TiCuGe (P-62m)

This crystal was modelled from TiPdGe (P-62m) by replacing Pd by Cu.

How was it computed?
Structure relaxed by r2SCAN in our DFT code. Also run on that structure: the hybrid HSE06 (our DFT code) and the hybrid HSE12+SOC (our DFT code). Relaxed separately: PBEsol (our DFT code).

Computing times, on virtual CPUs of a shared AMD EPYC server
Method | k-points | One run
r2SCAN (our DFT code) | 6×6×8 | 47 s on 1 CPU
r2SCAN (VASP) | 6×6×8 | not given
PBEsol (our DFT code) | 6×6×8 | 35 s on 1 CPU
LAK (VASP) | 6×6×8 | not given
r2SCAN-L (VASP) | 6×6×8 | not given
HSE06 (our DFT code) | 6×6×8 | 61 s on 6 CPUs
HSE12+SOC (our DFT code) | 6×6×8 | 4.4 min on 16 CPUs
One run is the wall time to compute the 9-atom cell from scratch, at fixed geometry with those k-points, plus any analysis of its bands, orbitals and charges, which differs between methods.

HSE06 tends to make a metal's bands too wide and its moments too large, so a GGA is often nearer to measurement. HSE12+SOC tends to make a metal's bands too wide and its moments too large, so a GGA is often nearer to measurement. HSE12 is a refit of the screened hybrid HSE06, with more exact exchange. The density of states is a broadened average over interpolated bands, and can be 20% or more from the value at the Fermi level itself.

Where are the atoms?
Hexagonal, P-62m (No. 189), with a = 6.277 Å, c = 3.790 Å
Ti 3f (0, 0.4217, 0)
Ge 1a (0, 0, 0), 2d (1/3, 2/3, 1/2)
Cu 3g (0, 0.7558, 1/2)

What does the calculation predict?
Property | Method and value
Formation energy (eV/atom) | r2SCAN gives −0.437, PBEsol gives −0.474
Volume per atom (Å³) | r2SCAN gives 14.37, PBEsol gives 14.10
Bulk modulus (GPa) | PBEsol gives 150
Density of states at E_F (states/eV per atom) | r2SCAN gives 0.79, HSE06 gives 0.55, PBEsol gives 0.82, HSE12+SOC gives 0.47
Shear modulus (GPa) | PBEsol gives 82
Debye temperature from elasticity (K) | PBEsol gives 462
Highest phonon at Γ (cm⁻¹) | PBEsol gives 302

It has no band gap in r2SCAN, and the states at the Fermi level are mainly Ti d. It has none in HSE06 or HSE12+SOC either. The machine-learned potential PET-MAD-S 1.6 disagrees on the shear modulus, giving 52 GPa.

What is known of its stability?
At 0 K, PBEsol finds an imaginary vibration in a supercell of 144 atoms, which may only come from too few k-points.